Relaxed structures: HfWO5

Hydrostatic pressure was applied to HfWO5. The atoms and the lattice relaxed at each pressure.

HfWO5 (I4mm), at 1.5 GPa, relaxed in PBE (Quantum ESPRESSO):
{"group": "I4mm", "cell": {"a": 5.323, "c": 9.602}, "sites": [["Hf", "2a", 0, 0, 0.1989], ["O", "2a", 0, 0, 0.9915], ["O", "8c", 0.2402, 0.2402, 0.7519], ["W", "2a", 0, 0, 0.8018]]}

HfWO5 (I4mm), at 3 GPa, relaxed in PBE (Quantum ESPRESSO):
{"group": "I4mm", "cell": {"a": 5.315, "c": 9.517}, "sites": [["Hf", "2a", 0, 0, 0.2001], ["O", "2a", 0, 0, 0.9921], ["O", "8c", 0.2401, 0.2401, 0.7516], ["W", "2a", 0, 0, 0.8014]]}

HfWO5 (I4mm), at 4.5 GPa, relaxed in PBE (Quantum ESPRESSO):
{"group": "I4mm", "cell": {"a": 5.311, "c": 9.423}, "sites": [["Hf", "2a", 0, 0, 0.2016], ["O", "2a", 0, 0, 0.9927], ["O", "8c", 0.24, 0.24, 0.7512], ["W", "2a", 0, 0, 0.8008]]}

HfWO5 (I4mm), at 6 GPa, relaxed in PBE (Quantum ESPRESSO):
{"group": "I4mm", "cell": {"a": 5.308, "c": 9.32}, "sites": [["Hf", "2a", 0, 0, 0.2036], ["O", "2a", 0, 0, 0.9935], ["O", "8c", 0.2398, 0.2398, 0.7507], ["W", "2a", 0, 0, 0.8002]]}
